Relaxed structures: ZrTiN2

One point defect at a time was put into ZrTiN2: N vacancy (next to 6 Ti); Zr-on-Ti antisite; H interstitial. The perfect cell has 32 atoms. Its lattice was held, and the atoms relaxed.

A neutral N vacancy (next to 6 Ti) in ZrTiN2 (R-3m), 32-atom cell, relaxed in PBE (VASP):
{"group": "R-3m", "cell": {"a": 6.273, "c": 30.653}, "sites": [["N", "3b", 0, 0, 0.5], ["N", "6c", 0, 0, 0.2557], ["N", "9d", 0, 0.5, 0.5], ["N", "9e", 0, 0.5, 0], ["N", "18h", 0.0031, 0.5015, 0.7436], ["Ti", "6c", 0, 0, 0.3724], ["Ti", "18h", 0.0154, 0.5077, 0.3738], ["Zr", "6c", 0, 0, 0.1217], ["Zr", "18h", 0.0007, 0.5003, 0.1217]]}

A neutral Zr-on-Ti antisite in ZrTiN2 (R-3m), 32-atom cell, relaxed in PBE (VASP):
{"group": "R3m", "cell": {"a": 6.273, "c": 30.653}, "sites": [["N", "3a", 0, 0, 0.2443], ["N", "3a", 0, 0, 0.5001], ["N", "3a", 0, 0, 0.7555], ["N", "3a", 0, 0, 0.9997], ["N", "9b", 0.0004, 0.5002, 0.2449], ["N", "9b", 0.0004, 0.5002, 0.9995], ["N", "9b", 0.0092, 0.5046, 0.5013], ["N", "9b", 0.17, 0.34, 0.0878], ["Ti", "3a", 0, 0, 0.8719], ["Ti", "9b", 0.0009, 0.5004, 0.1277], ["Ti", "9b", 0.1703, 0.3407, 0.2067], ["Zr", "3a", 0, 0, 0.1285], ["Zr", "3a", 0, 0, 0.3773], ["Zr", "3a", 0, 0, 0.6224], ["Zr", "9b", 0, 0.5, 0.6219], ["Zr", "9b", 0.0019, 0.5009, 0.377]]}

A neutral H interstitial in ZrTiN2 (R-3m), 32-atom cell, relaxed in PBE (VASP):
{"group": "R3m", "cell": {"a": 6.273, "c": 30.653}, "sites": [["H", "3a", 0, 0, 0.6893], ["N", "3a", 0, 0, 0.0008], ["N", "3a", 0, 0, 0.2441], ["N", "3a", 0, 0, 0.4996], ["N", "3a", 0, 0, 0.7597], ["N", "9b", 0.0014, 0.5007, 0.2444], ["N", "9b", 0.0032, 0.5016, 0.7553], ["N", "9b", 0.0181, 0.509, 0.9983], ["N", "9b", 0.1675, 0.3351, 0.8337], ["Ti", "3a", 0, 0, 0.128], ["Ti", "3a", 0, 0, 0.8718], ["Ti", "9b", 0.167, 0.334, 0.4619], ["Ti", "9b", 0.1689, 0.3377, 0.2055], ["Zr", "3a", 0, 0, 0.378], ["Zr", "3a", 0, 0, 0.6223], ["Zr", "9b", 0.0004, 0.5002, 0.6215], ["Zr", "9b", 0.0047, 0.5024, 0.3778]]}
